Relaxed structures: Cu2GeSe3

Films of Cu2GeSe3 with (010) faces were cut to different thicknesses. Each has the bulk's composition, and bare surfaces. The in-plane lattice was held at the bulk's, and all atoms relaxed.

Cu2GeSe3 (Cc), relaxed in PBE:
{"group": "Cc", "cell": {"a": 6.868, "b": 11.949, "c": 6.924, "beta": 109.33}, "sites": [["Cu", "4a", 0.4842, 0.2482, 0.9957], ["Cu", "4a", 0.498, 0.4166, 0.4985], ["Ge", "4a", 0.4751, 0.0873, 0.4796], ["Se", "4a", 0.1019, 0.0852, 0.3687], ["Se", "4a", 0.1118, 0.2488, 0.8647], ["Se", "4a", 0.1186, 0.4141, 0.3688]]}

The (010) surface of Cu2GeSe3 (Cc), 6.0 Å film, relaxed in r2SCAN:
12
Lattice="6.8275 0.0066 0 -2.2351 6.4054 0 0 0 16.9807" pbc="T T F"
Se 2.449 5.662 6.255
Se 0.106 2.549 6.359
Ge 2.034 3.576 7.228
Cu 6.56 0.377 7.259
Se 3.604 2.277 8.427
Cu 1.449 6.145 8.413
Cu -0.847 2.939 8.567
Se -0.927 5.476 8.554
Cu 2.028 3.577 9.722
Ge 6.565 0.377 9.753
Se 2.402 5.755 10.622
Se 0.153 2.456 10.726

The (010) surface of Cu2GeSe3 (Cc), 6.0 Å film, relaxed in PBE:
12
Lattice="6.9245 0.0001 0 -2.273 6.4808 0 0 0 16.9807" pbc="T T F"
Se 0.097 2.566 6.336
Se 2.462 5.732 6.252
Cu 6.648 0.363 7.22
Ge 2.066 3.593 7.213
Cu 1.472 6.241 8.429
Se 3.667 2.311 8.453
Se -0.932 5.551 8.527
Cu -0.853 3.001 8.552
Ge 6.665 0.353 9.768
Cu 2.049 3.603 9.761
Se 2.423 5.806 10.644
Se 0.136 2.491 10.728

The (010) surface of Cu2GeSe3 (Cc), 11.9 Å film, relaxed in r2SCAN:
24
Lattice="6.8275 0.0066 0 -2.2351 6.4054 0 0 0 22.9555" pbc="T T F"
Se 0.052 2.478 6.317
Se 2.288 5.689 6.402
Ge 1.99 3.492 7.114
Cu 6.495 0.325 7.154
Cu 3.499 0.064 8.438
Cu -0.919 3.218 8.379
Se 3.573 2.469 8.496
Se -0.998 5.635 8.56
Se 2.436 5.622 10.434
Ge 0.182 0.109 10.487
Se 0.04 2.478 10.481
Cu 2.346 3.174 10.453
Ge 3.596 0.113 12.468
Se 3.454 2.482 12.474
Cu -1.068 3.171 12.502
Se -0.978 5.619 12.522
Se 2.416 5.638 14.396
Cu 0.085 0.06 14.518
Se 0.159 2.466 14.459
Cu 2.495 3.221 14.576
Cu 3.081 0.322 15.802
Ge 5.404 3.495 15.842
Se 3.466 2.482 16.639
Se -1.126 5.686 16.553

The (010) surface of Cu2GeSe3 (Cc), 11.9 Å film, relaxed in PBE:
24
Lattice="6.9245 0.0001 0 -2.273 6.4808 0 0 0 22.9555" pbc="T T F"
Se 0.043 2.487 6.28
Se 2.312 5.748 6.365
Cu 6.59 0.298 7.091
Ge 2.017 3.514 7.094
Cu -0.916 3.282 8.349
Cu 3.55 0.077 8.403
Se 3.644 2.497 8.491
Se -1.004 5.709 8.511
Cu 2.36 3.212 10.44
Se 2.449 5.678 10.415
Ge 0.174 0.107 10.472
Se 0.032 2.521 10.473
Ge 3.636 0.107 12.484
Se 3.494 2.521 12.482
Cu -1.102 3.212 12.516
Se -1.014 5.678 12.541
Se 2.458 5.709 14.444
Se 0.182 2.497 14.465
Cu 0.088 0.077 14.553
Cu 2.546 3.282 14.606
Cu 3.128 0.298 15.864
Ge 5.479 3.514 15.862
Se -1.151 5.748 16.591
Se 3.505 2.487 16.676

The (010) surface of Cu2GeSe3 (Cc), 17.9 Å film, relaxed in r2SCAN:
36
Lattice="6.8275 0.0066 0 -2.2351 6.4054 0 0 0 28.9303" pbc="T T F"
Se 0.038 2.481 6.338
Se 2.253 5.704 6.45
Cu 6.468 0.333 7.184
Ge 1.96 3.507 7.161
Cu -0.925 3.239 8.396
Cu 3.479 0.085 8.493
Se 3.562 2.489 8.526
Se -1.019 5.651 8.589
Ge 0.152 0.119 10.514
Se 0.027 2.489 10.501
Cu 2.327 3.192 10.472
Se 2.399 5.644 10.497
Ge 3.55 0.138 12.533
Se 3.449 2.509 12.49
Cu -1.078 3.188 12.503
Se -1.012 5.617 12.545
Cu 0.043 0.073 14.466
Se 0.092 2.464 14.47
Cu 2.339 3.279 14.465
Se 2.389 5.67 14.46
Se 3.519 2.417 16.385
Ge -0.981 3.338 16.397
Se -1.083 5.708 16.44
Cu 1.218 6.394 16.427
Se 0.103 2.438 18.434
Ge 2.448 3.325 18.416
Se 2.323 5.695 18.429
Cu -2.204 6.391 18.458
Se 3.512 2.452 20.341
Cu -1.052 3.285 20.437
Se -0.969 5.689 20.404
Cu 3.606 0.04 20.534
Cu 1.936 3.533 21.746
Ge 6.492 0.307 21.769
Se -0.043 2.498 22.48
Se 2.334 5.687 22.592

The (010) surface of Cu2GeSe3 (Cc), 17.9 Å film, relaxed in PBE:
36
Lattice="6.9245 0.0001 0 -2.273 6.4808 0 0 0 28.9303" pbc="T T F"
Se 0.031 2.496 6.271
Se 2.289 5.77 6.376
Cu 6.577 0.309 7.093
Ge 1.998 3.532 7.093
Cu -0.933 3.292 8.336
Cu 3.533 0.092 8.423
Se 3.629 2.513 8.49
Se -1.022 5.718 8.511
Cu 2.35 3.226 10.434
Se 2.412 5.699 10.445
Ge 0.143 0.113 10.466
Se 0.025 2.529 10.458
Ge 3.588 0.133 12.516
Se 3.493 2.551 12.472
Cu -1.106 3.224 12.472
Se -1.054 5.673 12.536
Se 0.096 2.498 14.449
Cu 0.037 0.089 14.47
Cu 2.363 3.329 14.46
Se 2.421 5.738 14.482
Se 3.544 2.433 16.395
Ge -1.011 3.373 16.414
Se -1.106 5.791 16.458
Cu 1.22 6.465 16.459
Se 0.087 2.459 18.485
Ge 2.468 3.353 18.464
Se 2.351 5.769 18.473
Cu -2.249 6.467 18.496
Se 3.577 2.477 20.419
Se -0.97 5.753 20.44
Cu -1.066 3.332 20.507
Cu 3.666 0.051 20.594
Ge 6.597 0.291 21.837
Cu 1.978 3.55 21.838
Se -0.037 2.529 22.555
Se 2.357 5.736 22.659
